Relaxed structures: YLuO3

Biaxial strain was applied to YLuO3 in the (100) plane. Positive strain is tensile. The atoms and the rest of the lattice relaxed, so that the only stress is the imposed one.

YLuO3 (Pnma), relaxed in r2SCAN (VASP):
{"group": "Pnma", "cell": {"a": 5.866, "b": 8.267, "c": 5.585}, "sites": [["Lu", "4a", 0, 0, 0], ["O", "4c", 0.0759, 0.75, 0.147], ["O", "8d", 0.1898, 0.5783, 0.6859], ["Y", "4c", 0.0571, 0.25, 0.4793]]}

YLuO3 (Pnma), -1.5% biaxial strain in the (100) plane, relaxed in r2SCAN (VASP):
{"group": "Pnma", "cell": {"a": 5.926, "b": 8.142, "c": 5.501}, "sites": [["Lu", "4a", 0, 0, 0], ["O", "4c", 0.0757, 0.75, 0.1468], ["O", "8d", 0.1879, 0.5765, 0.6813], ["Y", "4c", 0.061, 0.25, 0.4803]]}

YLuO3 (Pnma), -1.5% biaxial strain in the (100) plane, relaxed in PBEsol (GPAW):
{"group": "Pnma", "cell": {"a": 5.886, "b": 8.096, "c": 5.462}, "sites": [["Lu", "4a", 0, 0, 0], ["O", "4c", 0.0764, 0.75, 0.1483], ["O", "8d", 0.1883, 0.5775, 0.6818], ["Y", "4c", 0.0615, 0.25, 0.4794]]}

YLuO3 (Pnma), +1.5% biaxial strain in the (100) plane, relaxed in r2SCAN (VASP):
{"group": "Pnma", "cell": {"a": 5.81, "b": 8.39, "c": 5.669}, "sites": [["Lu", "4a", 0, 0, 0], ["O", "4c", 0.0764, 0.75, 0.1473], ["O", "8d", 0.1919, 0.5801, 0.6903], ["Y", "4c", 0.0534, 0.25, 0.478]]}

YLuO3 (Pnma), +1.5% biaxial strain in the (100) plane, relaxed in PBEsol (GPAW):
{"group": "Pnma", "cell": {"a": 5.765, "b": 8.343, "c": 5.628}, "sites": [["Lu", "4a", 0, 0, 0], ["O", "4c", 0.077, 0.75, 0.1492], ["O", "8d", 0.1933, 0.5816, 0.692], ["Y", "4c", 0.0539, 0.25, 0.4763]]}

YLuO3 (Pnma), +3% biaxial strain in the (100) plane, relaxed in r2SCAN (VASP):
{"group": "Pnma", "cell": {"a": 5.752, "b": 8.514, "c": 5.752}, "sites": [["Lu", "4a", 0, 0, 0], ["O", "4c", 0.0771, 0.75, 0.1475], ["O", "8d", 0.1942, 0.5818, 0.6946], ["Y", "4c", 0.0502, 0.25, 0.4763]]}

YLuO3 (Pnma), +3% biaxial strain in the (100) plane, relaxed in PBEsol (GPAW):
{"group": "Pnma", "cell": {"a": 5.707, "b": 8.466, "c": 5.712}, "sites": [["Lu", "4a", 0, 0, 0], ["O", "4c", 0.0777, 0.75, 0.1498], ["O", "8d", 0.1965, 0.5837, 0.6972], ["Y", "4c", 0.0508, 0.25, 0.4739]]}

YLuO3 (Pnma), +3% biaxial strain in the (100) plane, other dimensions held, relaxed in r2SCAN (VASP):
{"group": "Pnma", "cell": {"a": 5.866, "b": 8.514, "c": 5.752}, "sites": [["Lu", "4a", 0, 0, 0], ["O", "4c", 0.0785, 0.75, 0.1476], ["O", "8d", 0.1928, 0.5806, 0.692], ["Y", "4c", 0.0495, 0.25, 0.478]]}

YLuO3 (Pnma), +3% biaxial strain in the (100) plane, other dimensions held, relaxed in PBEsol (GPAW):
{"group": "Pnma", "cell": {"a": 5.824, "b": 8.466, "c": 5.712}, "sites": [["Lu", "4a", 0, 0, 0], ["O", "4c", 0.0791, 0.75, 0.1497], ["O", "8d", 0.1944, 0.5822, 0.6939], ["Y", "4c", 0.05, 0.25, 0.476]]}
